Magnetic moments of LiCa2Co3O6 (Fmmm)

The starting structure is that of LiBa2Cu3O6 (Fmmm), with Cu replaced by Co, and Ba replaced by Ca.

Method
VASP relaxed the atoms and the lattice in PBE+U, with PBE PAW potentials (Li_sv, O, Ca_pv, Co), a 520 eV cutoff, Gaussian smearing of 0.05 eV, U = 3.32 eV on Co d and 4×4×4 k-points along the computed cell's own vectors. r2SCAN was run once at that geometry, with no U, from the same starting spins. The spins are collinear and spin–orbit coupling is left out, so no moment has an orbital part. An atom's moment is the part within a sphere round it, so the atoms' moments needn't add up to the cell's. In a test, such moments on V to Ni lay typically 0.2 to 0.4 μB from measured ordered moments. In a test, a search of spin orders like the one below ended with antiparallel spins for three in four known antiferromagnets, and with parallel ones for seven in eight ferromagnets.

Computing times, on virtual CPUs of a shared Intel Xeon server
Method | k-points | Work | Runs | Total CPU time
PBE+U (VASP) | 4×4×4 | 1 cell of 24 atoms, relaxed | 22 | 34 h
r2SCAN (VASP) | 4×4×4 | 1 cell of 24 atoms, fixed geometry | 1 | 93 min
A total includes any relaxation, mostly from another method's geometry, and further runs for band edges, spin states, other properties or references, whose cells and meshes can differ.

The PBE+U formation energy is against the pure elements, each relaxed by the same method but with no U on Co. It includes the fitted corrections of Wang et al. (2021) that the Materials Project uses: −0.687 eV for each O and −1.638 eV for each Co. In a test on known compounds, such values lay typically 0.05 eV per atom from measured enthalpies, and over 0.18 in one case of ten. It doesn't show whether the crystal is stable against other compounds.

Structure
The crystal is orthorhombic (Fmmm). Its 24-atom cell in fractional coordinates:
a, b, c = 8.301, 7.583, 6.703 Å; α, β, γ = 70.75°, 59.58°, 49.67°
Li 0.679 0.679 0.321
Li 0.321 0.321 0.679
O 0.9022 0.3123 0.3336
O 0.452 0.3336 0.3123
O 0.6664 0.548 0.0978
O 0.6877 0.0978 0.548
O 0.0978 0.6877 0.6664
O 0.548 0.6664 0.6877
O 0.9496 0.7083 0.2917
O 0.0504 0.2917 0.7083
O 0.3336 0.452 0.9022
O 0.3123 0.9022 0.452
O 0.7083 0.9496 0.0504
O 0.2917 0.0504 0.9496
Ca 0.75 0.75 0.75
Ca 0.25 0.25 0.25
Ca 0.2454 0.7546 0.2454
Ca 0.7546 0.2454 0.7546
Co 0.9813 0.3045 0.0187
Co 0.6955 0.0187 0.3045
Co 0.0187 0.6955 0.9813
Co 0.3045 0.9813 0.6955
Co 0.6619 0.3381 0.3381
Co 0.3381 0.6619 0.6619

Spin moments in μB, in the same order of atoms:
PBE+U: 0.00 0.00 0.00 0.00 0.00 0.00 0.00 0.00 0.00 0.00 0.00 0.00 0.00 0.00 0.00 0.00 0.00 0.00 1.23 1.23 −1.23 −1.23 1.31 −1.30
r2SCAN: 0.00 0.00 0.02 0.02 0.02 0.02 −0.02 −0.02 0.00 0.00 −0.02 −0.02 0.00 0.00 0.00 0.00 0.00 0.00 1.28 1.28 −1.28 −1.28 0.96 −0.96

Results
Property | Method and value
Net spin moment of the 24-atom cell | PBE+U gives 0.00 μB, r2SCAN gives 0.00 μB
Formation energy | PBE+U gives −1.958 eV/atom
Volume | PBE+U gives 11.56 Å³ per atom

In PBE+U the state given has antiparallel spins that cancel, and a gap at the computed k-points. Its spins started with sizes of 0.6 μB on Co. The crystal was first relaxed from a start with parallel spins, and two other patterns of signs were then tried at that geometry. The lower lay 6 meV per atom of Co below the first state, so it was relaxed in its turn and is the one given. The first had parallel spins, with a net moment of 8.00 μB for this cell. So small a difference leaves the true order open. The same was done from high starting moments on Co, which ended 30 meV per atom higher, with up to 2.5 μB on Co. The relaxation kept the symmetry of the atoms and their starting spins. Any distortions of under 0.02 Å were then averaged out.